Relaxed structures from a DFT study of interstitial Li in GeTe (R3m)

They can include metastable forms and reference structures, such as a clean host or a free molecule. Learned potentials proposed many of the starting structures, and made any amorphous part.

A periodic cell (Ge50LiTe50, charge -1), relaxed in r2SCAN+rVV10:
101
Lattice="10.4285 -6.0209 -7.205 0 12.0418 -7.205 10.4285 6.0209 7.205" pbc="T T T"
Ge 10.403 3.582 -10.885
Ge 8.308 7.214 -10.856
Ge 12.54 7.205 -10.923
Te 10.403 -1.228 -9.389
Te 8.303 2.403 -9.39
Te 12.485 2.368 -9.426
Te 6.203 6.006 -9.382
Te 10.402 6.018 -9.425
Te 14.616 6.012 -9.448
Te 4.138 9.637 -9.372
Te 8.297 9.642 -9.395
Te 12.508 9.646 -9.43
Te 16.702 9.664 -9.418
Ge 12.585 4.724 -7.46
Ge 8.351 4.843 -7.38
Ge 10.452 8.477 -7.426
Ge 14.703 8.487 -7.426
Ge 10.378 1.155 -7.286
Ge 6.202 8.44 -7.285
Ge 12.478 -2.435 -7.191
Ge 4.111 12.025 -7.189
Ge 8.372 11.999 -7.216
Ge 12.497 12.006 -7.228
Ge 20.835 12.022 -7.202
Te 12.608 7.189 -6.195
Te 10.508 3.589 -5.926
Te 8.356 7.321 -5.915
Te 8.307 0.008 -5.752
Te 12.463 -0.004 -5.765
Te 6.276 3.63 -5.797
Te 14.581 3.601 -5.811
Te 4.157 7.196 -5.787
Te 16.664 7.235 -5.809
Te 2.043 10.816 -5.765
Te 6.23 10.832 -5.766
Te 10.432 10.791 -5.773
Te 14.569 10.795 -5.785
Te 18.72 10.84 -5.764
Te 10.37 -3.611 -5.738
Li 9.033 5.214 -4.404
Ge 6.222 -1.228 -3.651
Ge 14.619 -1.174 -3.689
Ge 2.055 5.976 -3.663
Ge 18.765 5.995 -3.652
Ge 12.346 8.861 -3.672
Ge 4.147 9.604 -3.694
Ge 6.286 13.265 -3.683
Ge 10.419 -1.198 -3.647
Ge 4.152 2.378 -3.633
Ge 12.481 2.419 -3.641
Ge 16.684 2.39 -3.642
Ge 14.656 5.962 -3.596
Ge 11.108 6.603 -3.625
Ge 8.297 9.63 -3.561
Ge 16.639 9.622 -3.645
Ge 10.47 13.225 -3.584
Ge 14.491 13.218 -3.587
Ge 8.267 2.392 -3.516
Ge 6.198 5.968 -3.526
Te 2.063 1.203 -2.162
Te 14.57 1.216 -2.178
Te 18.756 1.205 -2.172
Te 16.705 4.789 -2.157
Te 14.589 8.353 -2.156
Te 8.318 12.066 -2.164
Te 10.417 15.674 -2.163
Te 6.204 1.171 -2.136
Te 10.401 1.217 -2.148
Te 4.106 4.783 -2.143
Te 12.557 4.82 -2.128
Te 6.186 8.418 -2.149
Te 12.473 12.028 -2.103
Te 8.224 4.78 -1.946
Te 10.182 8.525 -1.825
Ge 12.503 14.302 -0.141
Ge 16.609 -0.019 -0.026
Ge 6.257 3.591 -0.041
Ge 10.415 3.604 -0.026
Ge 14.584 3.603 -0.01
Ge 18.725 3.601 -0.005
Ge 4.158 7.19 -0.015
Ge 8.316 7.222 0.002
Ge 12.496 7.223 -0.009
Ge 16.675 7.221 -0.024
Ge 6.263 10.828 -0.033
Ge 10.412 10.838 0.009
Ge 14.592 10.823 -0.045
Ge 8.344 14.449 -0.018
Te 8.331 2.392 1.441
Te 12.501 2.387 1.447
Te 14.58 6.025 1.441
Te 12.501 9.631 1.448
Te 4.108 2.389 1.477
Te 16.645 2.398 1.454
Te 6.185 5.985 1.486
Te 10.399 6.013 1.452
Te 8.299 9.645 1.487
Te 10.41 13.279 1.461
Ge 8.361 4.83 3.539
Ge 12.499 4.816 3.576
Ge 10.404 8.406 3.568

A periodic cell (Ge25LiTe25, charge -1), relaxed in r2SCAN+rVV10:
51
Lattice="0 0 -10.8076 10.4285 6.0209 -3.6025 0 -12.0418 -3.6025" pbc="T T T"
Ge 10.427 -1.195 -14.452
Ge 8.34 -4.863 -14.429
Ge 6.26 -1.201 -14.366
Te 0.067 -9.648 -12.918
Te 2.131 -5.999 -12.914
Te 6.297 -6.03 -12.919
Te 4.188 -2.409 -12.874
Te 8.377 -2.392 -12.897
Te 8.372 4.802 -12.865
Te 6.236 1.185 -12.829
Ge 2.075 -3.602 -10.859
Ge 4.194 0.003 -10.933
Ge 8.35 0.02 -10.871
Ge 6.302 3.589 -10.897
Ge 4.154 -7.284 -10.818
Ge 6.242 -3.624 -10.847
Te 6.275 -1.196 -9.35
Te 2.12 -8.438 -9.295
Te 0.015 -4.806 -9.28
Te 4.185 -4.804 -9.287
Te 8.382 -4.822 -9.291
Te 4.207 2.391 -9.266
Te 2.071 -1.227 -9.225
Te 8.317 2.407 -9.237
Ge 6.317 1.427 -7.418
Ge 4.013 -2.502 -7.304
Ge 8.505 -2.51 -7.306
Ge 0.032 -2.383 -7.346
Ge 2.132 1.164 -7.265
Ge 8.411 4.775 -7.297
Ge 0.022 -9.694 -7.21
Ge 6.273 -6.076 -7.218
Ge 2.087 -6.044 -7.244
Li 6.229 -1.081 -6.484
Te 0.022 -7.227 -5.678
Te 4.202 -7.229 -5.691
Te 6.306 -3.687 -5.687
Te 2.071 -3.623 -5.678
Te 6.262 3.598 -5.66
Te 0.003 -0.031 -5.649
Te 4.021 0.006 -5.567
Te 8.467 0.058 -5.644
Te 10.403 3.594 -5.614
Ge 0.024 -4.791 -3.65
Ge 4.192 -4.831 -3.665
Ge 2.102 -1.195 -3.709
Ge 4.203 2.368 -3.686
Ge 8.378 2.395 -3.72
Ge 2.106 -8.442 -3.643
Te 2.106 1.179 -2.059
Ge 0.027 -0.047 -0.088

A periodic cell (Ge25LiTe25, charge +1), relaxed in HSE06:
51
Lattice="0 0 -10.8076 10.4285 6.0209 -3.6025 0 -12.0418 -3.6025" pbc="T T T"
Ge 8.313 -4.847 -14.466
Ge 10.39 -1.223 -14.449
Ge 8.319 2.25 -14.416
Te 2.072 -6.013 -12.977
Te 6.251 -6.016 -12.983
Te 4.164 -2.402 -12.974
Te 6.252 1.187 -12.951
Te 0.012 -9.61 -12.938
Te 8.348 -2.396 -12.949
Te 8.361 4.828 -12.834
Ge 4.111 -7.23 -10.906
Ge 2.043 -3.623 -10.895
Ge 6.196 -3.639 -10.893
Ge 8.305 -0.084 -10.883
Ge 4.141 -0.024 -10.858
Ge 6.22 3.587 -10.871
Ge 10.392 3.597 -10.863
Ge 0.073 0.039 -10.751
Te 2.095 -8.418 -9.368
Te 4.178 -4.824 -9.355
Te 8.344 -4.754 -9.438
Te 6.261 -1.222 -9.377
Te 4.161 2.402 -9.355
Te 8.346 2.4 -9.38
Te 0.019 -4.818 -9.347
Te 2.115 -1.207 -9.337
Li 8.327 -7.227 -8.313
Ge 8.292 4.771 -7.514
Ge 0 -9.646 -7.294
Ge 8.312 -2.457 -7.295
Ge 6.229 1.145 -7.299
Ge 2.087 1.2 -7.26
Ge 10.375 1.157 -7.285
Ge 2.05 -6.047 -7.244
Ge 6.111 -5.975 -7.204
Ge 4.138 -2.447 -7.244
Te 6.214 3.588 -5.885
Te 0.004 -7.234 -5.768
Te 0.011 0.004 -5.755
Te 4.185 -0.003 -5.765
Te 8.342 0.004 -5.751
Te 4.156 -7.226 -5.745
Te 2.099 -3.617 -5.747
Te 6.266 -3.607 -5.745
Ge 4.087 -4.819 -3.675
Ge 2.078 -1.203 -3.696
Ge 4.141 2.382 -3.676
Ge 2.053 -8.452 -3.65
Ge 6.221 -1.234 -3.645
Te 0.052 -2.437 -2.237
Te 2.096 1.206 -2.158

A periodic cell (Ge25LiTe25, net moment 1 μB), relaxed in HSE06:
51
Lattice="0 0 -10.8076 10.4285 6.0209 -3.6025 0 -12.0418 -3.6025" pbc="T T T"
Te 10.397 -3.617 -16.589
Ge 8.286 -4.841 -14.505
Ge 4.094 -4.976 -14.402
Ge 10.363 -1.226 -14.449
Te 2.024 -6.057 -12.96
Te 6.248 -6.039 -12.963
Te 8.304 -2.428 -12.953
Te 6.229 1.175 -12.956
Te 8.322 4.801 -12.985
Te 10.375 1.168 -12.927
Te 4.099 -2.454 -12.793
Ge 2.006 -10.863 -10.913
Ge 4.118 -7.295 -10.891
Ge 10.382 -3.651 -10.865
Ge 2.096 -3.618 -10.945
Ge 6.199 -3.62 -10.903
Ge 4.14 -0.058 -10.897
Ge 8.366 0.007 -10.937
Ge 6.208 3.582 -10.869
Ge 10.394 3.589 -10.921
Te 2.066 -8.45 -9.381
Te 4.145 -4.843 -9.37
Te 8.33 -4.831 -9.368
Te 2.054 -1.227 -9.374
Te 10.42 -1.21 -9.386
Te 4.16 2.399 -9.367
Te 8.338 2.397 -9.383
Te 10.413 5.997 -9.371
Te 6.217 -1.237 -9.348
Ge 4.166 -2.424 -7.54
Ge 6.201 -6.08 -7.304
Ge 2.058 -6.037 -7.323
Ge 10.346 -6.037 -7.287
Ge 8.325 -2.389 -7.319
Ge 6.264 1.169 -7.31
Ge 8.295 4.787 -7.266
Te 6.297 -3.659 -5.855
Te 4.151 0.048 -5.854
Te 4.151 -7.235 -5.769
Te 1.982 -3.674 -5.771
Te 6.239 3.585 -5.779
Te 10.375 3.569 -5.753
Te 8.315 -0.025 -5.705
Li 4.184 -2.411 -4.665
Ge 0.015 -4.816 -3.813
Ge 6.438 -1.106 -3.765
Ge 2.038 -8.469 -3.663
Ge 4.131 2.356 -3.701
Ge 1.923 -1.203 -3.584
Ge 8.296 2.354 -3.643
Te 2.072 1.194 -2.154

A periodic cell (Ge25LiTe25, charge -1), relaxed in HSE06:
51
Lattice="0 0 -10.8076 10.4285 6.0209 -3.6025 0 -12.0418 -3.6025" pbc="T T T"
Te 8.235 -7.187 -16.235
Te 10.152 -3.567 -16.098
Ge 6.307 -8.363 -14.504
Ge 0.449 -11.387 -14.372
Ge 8.326 -4.794 -14.422
Ge 4.048 -4.861 -14.349
Ge 10.4 -1.158 -14.338
Ge 8.318 2.348 -14.346
Te 6.26 1.251 -12.959
Te 4.066 -9.645 -12.892
Te 10.414 -5.98 -12.907
Te 4.171 -2.376 -12.934
Te 2.041 -6.001 -12.835
Te 6.151 -6.038 -12.807
Te 8.298 -2.343 -12.837
Ge 8.393 -7.15 -11.065
Ge 2.05 -3.718 -10.966
Ge 4.24 -7.171 -10.924
Ge 6.259 -3.615 -10.854
Ge 8.372 -0.056 -10.826
Ge 10.374 3.655 -10.831
Ge 4.159 -0.022 -10.736
Te 6.342 -8.334 -9.389
Te 8.412 -4.667 -9.4
Te 2.104 -8.364 -9.324
Te 4.175 -4.784 -9.301
Te 0.015 -4.729 -9.288
Te 6.301 -1.173 -9.292
Te 2.071 -1.098 -9.299
Te 8.35 2.455 -9.314
Li 8.714 -6.966 -8.03
Ge 0.084 -9.565 -7.364
Ge 4.129 -2.404 -7.266
Ge 2.158 1.244 -7.335
Ge 6.258 1.248 -7.283
Ge 2.075 -6.072 -7.246
Ge 6.086 -6.014 -7.168
Ge 10.419 1.192 -7.217
Ge 8.268 -2.439 -7.135
Te 4.22 0.068 -5.762
Te 0.031 -7.231 -5.726
Te 4.13 -7.239 -5.72
Te 2.104 -3.597 -5.738
Te 6.197 -3.573 -5.69
Te 8.326 0.089 -5.686
Ge 1.909 -9.196 -3.855
Ge 4.312 2.474 -3.904
Ge 2.132 -1.296 -3.774
Ge 6.239 -1.217 -3.625
Te 2.32 1.26 -2.465
Te 0.096 -2.386 -2.239

A periodic cell (Ge25LiTe25, net moment 1 μB), relaxed in HSE06:
51
Lattice="0 0 -10.8076 10.4285 6.0209 -3.6025 0 -12.0418 -3.6025" pbc="T T T"
Te 10.423 -3.627 -16.535
Ge 8.33 -4.864 -14.501
Ge 10.39 -1.227 -14.456
Ge 8.282 2.26 -14.393
Te 2.078 -6.028 -12.969
Te 6.253 -6.031 -12.957
Te 4.16 -2.406 -12.967
Te 8.349 -2.409 -12.951
Te 6.221 1.183 -12.939
Te 8.296 4.787 -12.805
Ge 4.155 -7.245 -10.904
Ge 2.035 -3.622 -10.891
Ge 6.195 -3.632 -10.891
Ge 8.3 -0.063 -10.878
Ge 6.277 3.62 -10.929
Ge 10.384 3.62 -10.9
Ge 4.124 -0.009 -10.849
Te 2.092 -8.429 -9.366
Te 8.341 -4.748 -9.427
Te 6.252 -1.211 -9.365
Te 10.427 -1.219 -9.365
Te 8.336 2.405 -9.354
Te 0.003 -4.824 -9.344
Te 4.177 -4.829 -9.348
Te 2.074 -1.207 -9.33
Te 4.133 2.383 -9.309
Te 10.395 5.997 -9.323
Ge 8.358 4.822 -7.553
Ge 0.023 -9.656 -7.292
Ge 2.049 -6.043 -7.251
Ge 8.315 -2.456 -7.288
Ge 4.137 -2.438 -7.252
Ge 2.124 1.222 -7.32
Ge 6.238 1.194 -7.301
Ge 10.385 1.155 -7.289
Ge 6.101 -6.004 -7.187
Te 4.179 -0.001 -5.764
Te 4.138 -7.252 -5.734
Te 2.09 -3.611 -5.747
Te 6.256 -3.612 -5.74
Te 8.339 0.005 -5.745
Te 6.155 3.551 -5.74
Li 8.348 4.816 -4.721
Ge 4.201 2.42 -3.797
Ge 4.097 -4.828 -3.675
Ge 2.081 -1.178 -3.692
Ge 2.056 -8.474 -3.644
Ge 6.221 -1.231 -3.648
Te 0.063 -2.448 -2.223
Te 2.068 1.189 -2.083
Ge 0.185 0.102 -0.13

A periodic cell (Ge25LiTe25, charge +1), relaxed in DD-RSH-CAM:
51
Lattice="0 0 -10.8076 10.4285 6.0209 -3.6025 0 -12.0418 -3.6025" pbc="T T T"
Ge 8.312 -4.848 -14.481
Ge 10.39 -1.221 -14.462
Ge 8.316 2.248 -14.43
Te 2.072 -6.013 -12.964
Te 6.248 -6.015 -12.969
Te 4.165 -2.402 -12.959
Te 0.01 -9.608 -12.924
Te 8.348 -2.398 -12.937
Te 6.25 1.188 -12.937
Te 8.36 4.827 -12.823
Ge 4.112 -7.23 -10.919
Ge 2.043 -3.623 -10.91
Ge 6.196 -3.641 -10.906
Ge 8.305 -0.083 -10.899
Ge 4.139 -0.025 -10.872
Ge 6.22 3.587 -10.886
Ge 10.391 3.596 -10.877
Ge 0.076 0.041 -10.768
Te 2.095 -8.418 -9.354
Te 8.345 -4.75 -9.421
Te 6.261 -1.222 -9.365
Te 8.346 2.396 -9.366
Te 0.02 -4.816 -9.332
Te 4.176 -4.823 -9.342
Te 2.116 -1.21 -9.323
Te 4.163 2.403 -9.341
Li 8.327 -7.227 -8.312
Ge 8.295 4.774 -7.52
Ge 0 -9.646 -7.308
Ge 2.05 -6.048 -7.258
Ge 8.312 -2.457 -7.309
Ge 4.14 -2.448 -7.258
Ge 6.229 1.146 -7.313
Ge 2.087 1.201 -7.278
Ge 10.374 1.158 -7.298
Ge 6.107 -5.976 -7.219
Te 6.21 3.585 -5.868
Te 0.004 -7.234 -5.753
Te 4.185 -0.003 -5.751
Te 4.156 -7.229 -5.731
Te 2.098 -3.616 -5.734
Te 6.269 -3.606 -5.73
Te 0.013 0.006 -5.741
Te 8.342 0.001 -5.737
Ge 2.051 -8.453 -3.663
Ge 4.087 -4.819 -3.691
Ge 2.077 -1.203 -3.709
Ge 6.22 -1.234 -3.659
Ge 4.141 2.383 -3.69
Te 0.056 -2.438 -2.219
Te 2.098 1.207 -2.143

A periodic cell (Ge25LiTe25, net moment 1 μB), relaxed in DD-RSH-CAM:
51
Lattice="0 0 -10.8076 10.4285 6.0209 -3.6025 0 -12.0418 -3.6025" pbc="T T T"
Te 10.396 -3.617 -16.574
Ge 8.285 -4.84 -14.52
Ge 10.362 -1.228 -14.465
Te 8.322 4.801 -12.971
Te 2.022 -6.057 -12.941
Te 6.248 -6.038 -12.949
Te 8.304 -2.431 -12.935
Te 6.226 1.176 -12.938
Te 10.379 1.17 -12.915
Te 4.107 -2.45 -12.785
Ge 2.094 -3.618 -10.958
Ge 8.368 0.008 -10.953
Ge 2.007 -10.864 -10.928
Ge 4.118 -7.295 -10.907
Ge 10.383 -3.651 -10.88
Ge 6.201 -3.623 -10.917
Ge 4.138 -0.056 -10.912
Ge 6.209 3.583 -10.884
Ge 10.391 3.59 -10.936
Te 2.066 -8.45 -9.368
Te 4.143 -4.846 -9.354
Te 8.329 -4.83 -9.354
Te 2.051 -1.227 -9.358
Te 10.418 -1.212 -9.368
Te 4.159 2.398 -9.353
Te 8.336 2.396 -9.366
Te 10.411 5.997 -9.356
Te 6.22 -1.235 -9.336
Ge 4.171 -2.42 -7.547
Ge 6.2 -6.079 -7.318
Ge 2.058 -6.04 -7.339
Ge 10.346 -6.038 -7.303
Ge 8.325 -2.391 -7.336
Ge 6.262 1.169 -7.327
Ge 8.296 4.786 -7.281
Te 4.15 -7.237 -5.755
Te 1.984 -3.674 -5.763
Te 6.3 -3.662 -5.835
Te 4.149 0.052 -5.834
Te 6.24 3.584 -5.765
Te 8.324 -0.019 -5.699
Te 10.374 3.566 -5.734
Li 4.184 -2.411 -4.664
Ge 0.018 -4.814 -3.823
Ge 6.437 -1.107 -3.774
Ge 2.036 -8.467 -3.678
Ge 4.132 2.356 -3.716
Ge 8.294 2.355 -3.658
Ge 4.092 -4.979 -3.613
Ge 1.919 -1.203 -3.602
Te 2.074 1.194 -2.14

A periodic cell (Ge25LiTe25, charge -1), relaxed in DD-RSH-CAM:
51
Lattice="0 0 -10.8076 10.4285 6.0209 -3.6025 0 -12.0418 -3.6025" pbc="T T T"
Te 8.274 -7.169 -16.23
Te 10.174 -3.569 -16.097
Ge 6.31 -8.367 -14.526
Ge 0.426 -11.384 -14.419
Ge 8.305 -4.784 -14.427
Ge 10.394 -1.156 -14.357
Ge 8.314 2.338 -14.36
Te 4.081 -9.625 -12.878
Te 10.414 -5.979 -12.885
Te 4.181 -2.376 -12.914
Te 6.26 1.247 -12.929
Te 2.045 -6.031 -12.835
Te 6.17 -6.031 -12.797
Te 8.296 -2.348 -12.812
Ge 8.388 -7.157 -11.065
Ge 2.053 -3.704 -10.982
Ge 4.231 -7.176 -10.94
Ge 6.259 -3.616 -10.875
Ge 4.153 -0.022 -10.766
Ge 8.372 -0.05 -10.84
Ge 10.372 3.656 -10.845
Te 6.326 -8.336 -9.368
Te 8.412 -4.661 -9.374
Te 2.115 -8.366 -9.307
Te 4.174 -4.784 -9.273
Te 0.025 -4.728 -9.271
Te 6.298 -1.166 -9.281
Te 2.058 -1.108 -9.3
Te 8.353 2.449 -9.292
Li 8.683 -6.985 -8.04
Ge 0.083 -9.567 -7.371
Ge 2.086 -6.077 -7.26
Ge 4.129 -2.406 -7.288
Ge 2.149 1.235 -7.342
Ge 6.245 1.251 -7.305
Ge 6.073 -6.018 -7.191
Ge 8.277 -2.44 -7.165
Ge 10.417 1.19 -7.239
Te 4.128 -7.253 -5.692
Te 0.042 -7.231 -5.701
Te 2.108 -3.601 -5.724
Te 6.212 -3.573 -5.677
Te 4.218 0.063 -5.737
Te 8.333 0.087 -5.67
Ge 1.897 -9.119 -3.855
Ge 4.315 2.467 -3.913
Ge 2.123 -1.29 -3.788
Ge 4.05 -4.867 -3.571
Ge 6.235 -1.217 -3.647
Te 2.324 1.255 -2.435
Te 0.105 -2.394 -2.211

A periodic cell (Ge25LiTe25, net moment 1 μB), relaxed in DD-RSH-CAM:
51
Lattice="0 0 -10.8076 10.4285 6.0209 -3.6025 0 -12.0418 -3.6025" pbc="T T T"
Te 10.417 -3.629 -16.513
Ge 8.327 -4.857 -14.514
Ge 10.389 -1.223 -14.473
Ge 8.28 2.249 -14.416
Te 2.079 -6.026 -12.958
Te 4.159 -2.406 -12.952
Te 6.244 -6.029 -12.939
Te 8.35 -2.409 -12.935
Te 6.212 1.183 -12.918
Te 8.304 4.792 -12.793
Ge 4.152 -7.242 -10.926
Ge 2.034 -3.623 -10.907
Ge 6.193 -3.636 -10.904
Ge 8.301 -0.063 -10.898
Ge 4.118 -0.016 -10.865
Ge 6.274 3.62 -10.941
Ge 10.388 3.615 -10.913
Te 8.344 -4.731 -9.401
Te 6.252 -1.212 -9.355
Te 2.09 -8.432 -9.347
Te 0.006 -4.82 -9.33
Te 4.169 -4.829 -9.331
Te 2.073 -1.215 -9.308
Te 4.142 2.386 -9.298
Te 8.33 2.399 -9.337
Te 10.409 6.007 -9.314
Ge 8.365 4.829 -7.557
Ge 0.025 -9.651 -7.312
Ge 2.046 -6.05 -7.267
Ge 8.313 -2.454 -7.302
Ge 4.14 -2.439 -7.268
Ge 2.131 1.223 -7.338
Ge 6.24 1.187 -7.325
Ge 10.379 1.155 -7.303
Ge 6.09 -6.002 -7.208
Te 4.132 -7.257 -5.711
Te -0.001 -7.244 -5.744
Te 2.091 -3.613 -5.732
Te 6.261 -3.61 -5.725
Te 4.178 -0.001 -5.743
Te 8.335 0.002 -5.729
Te 6.149 3.546 -5.737
Li 8.348 4.816 -4.72
Ge 4.2 2.421 -3.805
Ge 2.05 -8.475 -3.657
Ge 4.098 -4.828 -3.696
Ge 2.087 -1.178 -3.713
Ge 6.217 -1.23 -3.663
Te 0.076 -2.453 -2.202
Te 2.081 1.198 -2.079
Ge 0.192 0.102 -0.138
